Crystal record: Y4AsSb2Se (P2/m)

Y4AsSb2Se was modelled from Y4AsP2Se (P2/m) by replacing P by Sb.

How was it computed?
r2SCAN: meta-GGA DFT (our DFT code), gave the structure
PBEsol: plane-wave DFT (our DFT code), relaxed for itself
PET-MAD-S 1.6: machine-learned potential, relaxed for itself

Computing times, on virtual CPUs of a shared AMD EPYC server
Method | k-points | One run
r2SCAN (our DFT code) | 6×10×6 | 2.9 min on 1 CPU
PBEsol (our DFT code) | 6×10×6 | 80 s on 1 CPU
MS-PBEl (VASP) | 6×10×6 | not given
r2SCAN+SOC (our DFT code) | 6×10×6 | 1.8 min on 4 CPUs
HSE06 (our DFT code) | 5×8×5 | 46 s on 8 CPUs
PET-MAD-S 1.6 | n/a | under 1 s on 1 CPU
One run is the wall time to compute the 8-atom cell from scratch, at fixed geometry with those k-points, plus any analysis of its bands, orbitals and charges, which differs between methods.

The density of states is a broadened average over interpolated bands, and can be 20% or more from the value at the Fermi level itself.

Where are the atoms?
The crystal is monoclinic (P2/m). Its primitive cell in JSON:
{"lattice_angstrom": [[7.3434, 0.0, -0.0027], [0.0, 4.2409, 0.0], [-2.4378, 0.0, 6.9463]], "species": ["Sb", "Sb", "As", "Se", "Y", "Y", "Y", "Y"], "fractional": [[0.0, 0.5, 0.5], [0.5, 0.0, 0.5], [0.0, 0.0, 0.0], [0.5, 0.5, 0.0], [0.248, 0.0, 0.7604], [0.752, 0.0, 0.2396], [0.2406, 0.5, 0.236], [0.7594, 0.5, 0.764]]}

What does the calculation predict?
Property | r2SCAN | PBEsol | PET-MAD-S 1.6
Formation energy (eV/atom) | −1.694 | −1.482 | −1.683
Volume per atom (Å³) | 27.04 | 25.96 | 27.05
Bulk modulus (GPa) | 72 | 74 | 65
Density of states at E_F (states/eV per atom) | 0.23 | 0.25 | n/a
Shear modulus (GPa) | 47 | 46 | 42
Debye temperature from elasticity (K) | 314 | 307 | 297

It has no band gap in r2SCAN, and the states at the Fermi level are mainly Y d. It has none in HSE06 either.

What is known of its stability?
At 0 K, PBEsol finds no imaginary vibration at the zone centre.